Relaxed structures: La2Mn3AuSi4

In La2Mn3AuSi4, every Mn atom was replaced by Ti, Cr, Fe or Co. Each began in the structure of La2Mn3AuSi4, and the atoms and the lattice relaxed within its symmetry.

La2Ti3AuSi4 (P-4m2), held on the lattice of La2Mn3AuSi4, relaxed in LDA:
{"group": "P-4m2", "cell": {"a": 4.053, "c": 10.174}, "sites": [["Au", "1b", 0.5, 0.5, 0], ["La", "2g", 0, 0.5, 0.754], ["Si", "2g", 0, 0.5, 0.1355], ["Si", "2g", 0, 0.5, 0.3591], ["Ti", "1a", 0, 0, 0], ["Ti", "1c", 0.5, 0.5, 0.5], ["Ti", "1d", 0, 0, 0.5]]}
